Relaxed structures: SnGe3SSe3

In SnGe3SSe3, every Sn atom was replaced by Mn, Pt or Pb. Each began in the structure of SnGe3SSe3, and the atoms and the lattice relaxed within its symmetry.

SnGe3SSe3 (Cm), relaxed in PBEsol+U (VASP):
{"group": "Cm", "cell": {"a": 13.369, "b": 3.958, "c": 6.871, "beta": 99.87}, "sites": [["Ge", "2a", 0.2349, 0, 0.7492], ["Ge", "2a", 0.4934, 0, 0.5076], ["Ge", "2a", 0.4973, 0.5, 0.9888], ["S", "2a", 0.1316, 0.5, 0.8635], ["Se", "2a", 0.1247, 0, 0.39], ["Se", "2a", 0.3808, 0.5, 0.6368], ["Se", "2a", 0.3931, 0, 0.1252], ["Sn", "2a", 0.2441, 0.5, 0.2388]]}

SnGe3SSe3 (Cm), relaxed in r2SCAN (our DFT code) (doubtful: it relaxed to a cell whose proportions differ from the given one's by over 8%):
{"group": "Cm", "cell": {"a": 14.736, "b": 3.939, "c": 6.817, "beta": 98.79}, "sites": [["Ge", "2a", 0.2239, 0, 0.7459], ["Ge", "2a", 0.4848, 0, 0.5011], ["Ge", "2a", 0.4893, 0.5, 0.991], ["S", "2a", 0.1404, 0.5, 0.8679], ["Se", "2a", 0.1328, 0, 0.3894], ["Se", "2a", 0.3912, 0.5, 0.6351], ["Se", "2a", 0.4002, 0, 0.1305], ["Sn", "2a", 0.2374, 0.5, 0.2392]]}

MnGe3SSe3 (Cm), spin-polarized, not the ground state, relaxed in PBEsol+U (VASP):
{"group": "Cm", "cell": {"a": 12.857, "b": 3.887, "c": 6.743, "beta": 99.77}, "sites": [["Ge", "2a", 0.0043, 0.5, 0.5034], ["Ge", "2a", 0.2562, 0.5, 0.2473], ["Ge", "2a", 0.4929, 0.5, 0.0073], ["Mn", "2a", 0.2524, 0, 0.763], ["S", "2a", 0.3723, 0, 0.1143], ["Se", "2a", 0.1247, 0.5, 0.8669], ["Se", "2a", 0.1281, 0, 0.3744], ["Se", "2a", 0.3692, 0.5, 0.6235]]}

MnGe3SSe3 (Cm), spin-polarized, not the ground state, relaxed in r2SCAN (our DFT code):
{"group": "Cm", "cell": {"a": 13.133, "b": 3.891, "c": 6.851, "beta": 97.94}, "sites": [["Ge", "2a", 0.0104, 0.5, 0.5121], ["Ge", "2a", 0.2651, 0.5, 0.2589], ["Ge", "2a", 0.4992, 0.5, 0.0176], ["Mn", "2a", 0.2585, 0, 0.7785], ["S", "2a", 0.3685, 0, 0.1099], ["Se", "2a", 0.1172, 0, 0.3584], ["Se", "2a", 0.1238, 0.5, 0.851], ["Se", "2a", 0.3573, 0.5, 0.6136]]}

PtGe3SSe3 (Cm), relaxed in PBEsol+U (VASP):
{"group": "Cm", "cell": {"a": 14.198, "b": 3.703, "c": 6.848, "beta": 101.17}, "sites": [["Ge", "2a", 0.004, 0, 0.0157], ["Ge", "2a", 0.2309, 0, 0.4055], ["Ge", "2a", 0.4974, 0, 0.4568], ["Pt", "2a", 0.2575, 0.5, 0.7105], ["S", "2a", 0.1044, 0.5, 0.1903], ["Se", "2a", 0.138, 0, 0.6996], ["Se", "2a", 0.3765, 0, 0.7543], ["Se", "2a", 0.3912, 0.5, 0.2674]]}

PtGe3SSe3 (Cm), relaxed in r2SCAN (our DFT code) (doubtful: it relaxed to a cell whose proportions differ from the given one's by over 8%):
{"group": "Cm", "cell": {"a": 15.814, "b": 3.718, "c": 6.869, "beta": 100.76}, "sites": [["Ge", "2a", 0.0054, 0, 0.0125], ["Ge", "2a", 0.2372, 0, 0.4321], ["Ge", "2a", 0.4978, 0, 0.4444], ["Pt", "2a", 0.2556, 0.5, 0.7161], ["S", "2a", 0.0891, 0.5, 0.1847], ["Se", "2a", 0.1485, 0, 0.7061], ["Se", "2a", 0.3627, 0, 0.7406], ["Se", "2a", 0.4038, 0.5, 0.2634]]}

PbGe3SSe3 (Cm), relaxed in PBEsol+U (VASP):
{"group": "Cm", "cell": {"a": 13.458, "b": 3.984, "c": 6.949, "beta": 99.82}, "sites": [["Ge", "2a", 0.2318, 0, 0.746], ["Ge", "2a", 0.4937, 0, 0.51], ["Ge", "2a", 0.4981, 0.5, 0.9854], ["Pb", "2a", 0.2456, 0.5, 0.2377], ["S", "2a", 0.1291, 0.5, 0.8551], ["Se", "2a", 0.1221, 0, 0.3978], ["Se", "2a", 0.3816, 0.5, 0.6419], ["Se", "2a", 0.3981, 0, 0.1261]]}
